Relaxed structures: FePt2Ni

In FePt2Ni, a fraction x of the Fe atoms was replaced by Co. Every composition used one cell of 12 atoms with 3 of these sites, and the atoms and the lattice relaxed.

FePt2Ni (Cmmm), spin-polarized, relaxed in r2SCAN (our DFT code):
{"group": "Cmmm", "cell": {"a": 5.452, "b": 5.455, "c": 3.639}, "sites": [["Fe", "2a", 0, 0, 0], ["Ni", "2b", 0, 0.5, 0], ["Pt", "4f", 0.25, 0.25, 0.5]]}

FePt2Ni (started in Cmmm), spin-polarized, relaxed in PBEsol (our DFT code):
{"group": "C2/m", "cell": {"a": 5.392, "b": 5.393, "c": 3.632, "beta": 90.05}, "sites": [["Fe", "2a", 0, 0, 0], ["Ni", "2b", 0, 0.5, 0], ["Pt", "4f", 0.25, 0.25, 0.5]]}

FePt2Ni (started in Cmmm), spin-polarized, relaxed in optPBE-vdW (VASP):
{"group": "C2/m", "cell": {"a": 5.494, "b": 5.495, "c": 3.689, "beta": 90.06}, "sites": [["Fe", "2a", 0, 0, 0], ["Ni", "2b", 0, 0.5, 0], ["Pt", "4f", 0.25, 0.25, 0.5]]}

FePt2Ni (started in Cmmm), spin-polarized, relaxed in r2SCAN+rVV10 (our DFT code):
{"group": "C2/m", "cell": {"a": 5.432, "b": 5.435, "c": 3.625, "beta": 90.01}, "sites": [["Fe", "2a", 0, 0, 0], ["Ni", "2b", 0, 0.5, 0], ["Pt", "4f", 0.25, 0.25, 0.5]]}

FePt2Ni (started in Cmmm), spin-polarized, relaxed in HSE06 (our DFT code):
{"group": "C2/m", "cell": {"a": 5.502, "b": 5.489, "c": 3.651, "beta": 90.09}, "sites": [["Fe", "2a", 0, 0, 0], ["Ni", "2b", 0, 0.5, 0], ["Pt", "4f", 0.25, 0.25, 0.5]]}

Fe2CoPt6Ni3 (C2/m), spin-polarized, relaxed in PBEsol (our DFT code):
{"group": "C2/m", "cell": {"a": 9.028, "b": 5.382, "c": 6.479, "beta": 92.72}, "sites": [["Co", "2a", 0, 0, 0], ["Fe", "4i", 0.1667, 0.5, 0.6645], ["Ni", "2b", 0, 0.5, 0], ["Ni", "4i", 0.1663, 0, 0.6674], ["Pt", "4e", 0.25, 0.25, 0], ["Pt", "8j", 0.0832, 0.2497, 0.333]]}

Fe2CoPt6Ni3 (C2/m), spin-polarized, relaxed in optPBE-vdW (VASP):
{"group": "C2/m", "cell": {"a": 9.184, "b": 5.485, "c": 6.596, "beta": 92.88}, "sites": [["Co", "2a", 0, 0, 0], ["Fe", "4i", 0.1667, 0.5, 0.6645], ["Ni", "2b", 0, 0.5, 0], ["Ni", "4i", 0.1663, 0, 0.6675], ["Pt", "4e", 0.25, 0.25, 0], ["Pt", "8j", 0.0833, 0.2498, 0.3331]]}

Fe2CoPt6Ni3 (C2/m), spin-polarized, relaxed in r2SCAN+rVV10 (our DFT code):
{"group": "C2/m", "cell": {"a": 9.016, "b": 5.444, "c": 6.519, "beta": 93.77}, "sites": [["Co", "2a", 0, 0, 0], ["Fe", "4i", 0.1675, 0.5, 0.6627], ["Ni", "2b", 0, 0.5, 0], ["Ni", "4i", 0.1671, 0, 0.6667], ["Pt", "4e", 0.25, 0.25, 0], ["Pt", "8j", 0.0827, 0.2504, 0.3333]]}

Fe2CoPt6Ni3 (C2/m), spin-polarized, relaxed in HSE06 (our DFT code):
{"group": "C2/m", "cell": {"a": 9.101, "b": 5.51, "c": 6.615, "beta": 93.78}, "sites": [["Co", "2a", 0, 0, 0], ["Fe", "4i", 0.1674, 0.5, 0.6647], ["Ni", "2b", 0, 0.5, 0], ["Ni", "4i", 0.1674, 0, 0.6671], ["Pt", "4e", 0.25, 0.25, 0], ["Pt", "8j", 0.083, 0.2509, 0.3339]]}

FeCo2Pt6Ni3 (C2/m), spin-polarized, relaxed in PBEsol (our DFT code):
{"group": "C2/m", "cell": {"a": 9.004, "b": 5.37, "c": 6.465, "beta": 92.75}, "sites": [["Co", "4i", 0.1667, 0.5, 0.6694], ["Fe", "2a", 0, 0, 0], ["Ni", "2b", 0, 0.5, 0], ["Ni", "4i", 0.1672, 0, 0.6657], ["Pt", "4e", 0.25, 0.25, 0], ["Pt", "8j", 0.0833, 0.2503, 0.3337]]}

CoPt2Ni (C2/m), spin-polarized, relaxed in r2SCAN (our DFT code):
{"group": "C2/m", "cell": {"a": 5.421, "b": 5.419, "c": 3.625, "beta": 90.01}, "sites": [["Co", "2a", 0, 0, 0], ["Ni", "2b", 0, 0.5, 0], ["Pt", "4f", 0.25, 0.25, 0.5]]}

CoPt2Ni (started in C2/m), spin-polarized, relaxed in PBEsol (our DFT code):
{"group": "Cmmm", "cell": {"a": 5.356, "b": 5.357, "c": 3.603}, "sites": [["Co", "2a", 0, 0, 0], ["Ni", "2b", 0, 0.5, 0], ["Pt", "4f", 0.25, 0.25, 0.5]]}

CoPt2Ni (started in C2/m), spin-polarized, relaxed in optPBE-vdW (VASP):
{"group": "P4/mmm", "cell": {"a": 3.858, "c": 3.666}, "sites": [["Co", "1a", 0, 0, 0], ["Ni", "1c", 0.5, 0.5, 0], ["Pt", "2e", 0, 0.5, 0.5]]}

CoPt2Ni (C2/m), spin-polarized, relaxed in HSE06 (our DFT code):
{"group": "C2/m", "cell": {"a": 5.587, "b": 5.594, "c": 3.56, "beta": 90.21}, "sites": [["Co", "2a", 0, 0, 0], ["Ni", "2b", 0, 0.5, 0], ["Pt", "4f", 0.25, 0.25, 0.5]]}
